Relaxed structures: Pt

Superlattices of Pt and Au were built with (001) interfaces. Each has n planes of Pt and then n of Au, and n was varied. Each stands free: its atoms and lattice relaxed, so the two kinds of layer share one in-plane lattice. The two pure crystals are given unstrained, in the same structure.

Pt (Fm-3m), relaxed in WC (GPAW):
{"group": "Fm-3m", "cell": {"a": 3.931}, "sites": [["Pt", "4a", 0, 0, 0]]}

PtAu (P4/mmm), 1 + 1 superlattice, relaxed in PBE (VASP):
{"group": "P4/mmm", "cell": {"a": 2.852, "c": 4.104}, "sites": [["Au", "1a", 0, 0, 0], ["Pt", "1d", 0.5, 0.5, 0.5]]}

PtAu (P4/mmm), 1 + 1 superlattice, relaxed in WC (GPAW):
{"group": "P4/mmm", "cell": {"a": 2.827, "c": 4.067}, "sites": [["Au", "1a", 0, 0, 0], ["Pt", "1d", 0.5, 0.5, 0.5]]}

PtAu (P4/nmm), 2 + 2 superlattice, relaxed in PBE (VASP):
{"group": "P4/nmm", "origin": 2, "cell": {"a": 2.853, "c": 8.226}, "sites": [["Au", "2c", 0.25, 0.25, 0.1314], ["Pt", "2c", 0.25, 0.25, 0.6172]]}

PtAu (P4/mmm), 3 + 3 superlattice, relaxed in PBE (VASP):
{"group": "P4/mmm", "cell": {"a": 2.857, "c": 12.317}, "sites": [["Au", "1c", 0.5, 0.5, 0], ["Au", "2g", 0, 0, 0.1761], ["Pt", "1b", 0, 0, 0.5], ["Pt", "2h", 0.5, 0.5, 0.3441]]}
